Relaxed structures: LuAgTe2

Films of LuAgTe2 with (100) faces were cut to different thicknesses. Each has the bulk's composition, and bare surfaces. Indices refer to the conventional cell of the ordered crystal (P-421m). The in-plane lattice was held at the bulk's, and all atoms relaxed.

The (100) surface of LuAgTe2 (P-421m), 3.4 Å film, relaxed in HSE06:
4
Lattice="7.0878 0 0 0 4.6009 0 0 0 15.7657" pbc="T T F"
Te 4.89 3.544 6.417
Lu 3.544 1.244 7.883
Ag 0 3.544 7.883
Te 2.198 3.544 9.349

The (100) surface of LuAgTe2 (P-421m), 3.4 Å film, relaxed in PBEsol:
4
Lattice="6.8516 0 0 0 4.6217 0 0 0 15.7657" pbc="T T F"
Te 4.714 3.56 6.392
Lu 3.426 1.249 7.883
Ag 0 3.56 7.883
Te 2.138 3.56 9.373

The (100) surface of LuAgTe2 (P-421m), 3.4 Å film, relaxed in r2SCAN:
4
Lattice="7.0787 0 0 0 4.5823 0 0 0 15.7657" pbc="T T F"
Te 4.89 3.53 6.416
Lu 3.539 1.239 7.883
Ag 0 3.53 7.883
Te 2.189 3.53 9.349

The (100) surface of LuAgTe2 (P-421m), 6.9 Å film, relaxed in HSE06:
8
Lattice="7.0878 0 0 0 4.6009 0 0 0 19.1915" pbc="T T F"
Te 4.99 3.451 6.153
Lu 4.062 1.15 7.748
Ag 6.491 3.451 8.428
Te 2.176 3.451 8.982
Te 5.72 1.15 10.21
Ag 2.948 1.15 10.763
Lu 0.518 3.451 11.443
Te 1.446 1.15 13.038

The (100) surface of LuAgTe2 (P-421m), 6.9 Å film, relaxed in PBEsol:
8
Lattice="6.8516 0 0 0 4.6217 0 0 0 19.1915" pbc="T T F"
Te 4.909 3.466 6.211
Lu 3.978 1.156 7.75
Ag 6.153 3.468 8.61
Te 2.089 3.466 8.946
Te 5.515 1.156 10.245
Ag 2.727 1.153 10.582
Lu 0.552 3.466 11.441
Te 1.483 1.155 12.98

The (100) surface of LuAgTe2 (P-421m), 6.9 Å film, relaxed in r2SCAN:
8
Lattice="7.0787 0 0 0 4.5823 0 0 0 19.1915" pbc="T T F"
Te 5.029 3.437 6.171
Lu 4.084 1.146 7.758
Ag 6.43 3.437 8.505
Te 2.153 3.437 8.945
Te 5.692 1.146 10.247
Ag 2.891 1.146 10.687
Lu 0.545 3.437 11.434
Te 1.49 1.146 13.021

The (100) surface of LuAgTe2 (P-421m), 13.7 Å film, relaxed in HSE06:
16
Lattice="7.0878 0 0 0 4.6009 0 0 0 26.0431" pbc="T T F"
Te 4.81 3.461 6.001
Lu 3.891 1.145 7.644
Ag 6.57 3.709 8.048
Te 2.139 3.435 8.907
Te 5.737 1.246 9.925
Ag 3.478 0.03 11.15
Lu 0.222 3.594 11.262
Te 1.504 1.275 12.747
Te 5.048 3.326 13.297
Lu 3.766 1.007 14.781
Ag 7.022 4.571 14.893
Te 2.193 3.355 16.118
Te 5.683 1.166 17.136
Ag 3.026 0.892 17.995
Lu 0.347 3.456 18.399
Te 1.266 1.14 20.042

The (100) surface of LuAgTe2 (P-421m), 13.7 Å film, relaxed in PBEsol:
16
Lattice="6.8516 0 0 0 4.6217 0 0 0 26.0431" pbc="T T F"
Te 4.719 3.472 6.137
Lu 3.796 1.149 7.732
Ag 6.24 3.703 8.343
Te 2.099 3.455 8.99
Te 5.529 1.296 10.033
Ag 3.328 0.022 11.23
Lu 0.254 3.687 11.328
Te 1.441 1.349 12.796
Te 4.867 3.272 13.247
Lu 3.68 0.935 14.715
Ag 6.753 4.6 14.813
Te 2.104 3.325 16.01
Te 5.525 1.167 17.053
Ag 2.814 0.918 17.7
Lu 0.37 3.473 18.311
Te 1.293 1.15 19.906

The (100) surface of LuAgTe2 (P-421m), 13.7 Å film, relaxed in r2SCAN:
16
Lattice="7.0787 0 0 0 4.5823 0 0 0 26.0431" pbc="T T F"
Te 4.838 3.422 6.014
Lu 3.909 1.119 7.654
Ag 6.518 3.653 8.128
Te 2.133 3.404 8.895
Te 5.722 1.231 9.945
Ag 3.439 0.018 11.13
Lu 0.246 3.568 11.266
Te 1.509 1.263 12.759
Te 5.048 3.319 13.284
Lu 3.786 1.014 14.777
Ag 6.978 4.564 14.913
Te 2.183 3.351 16.098
Te 5.673 1.178 17.149
Ag 2.979 0.929 17.915
Lu 0.37 3.463 18.389
Te 1.298 1.16 20.029
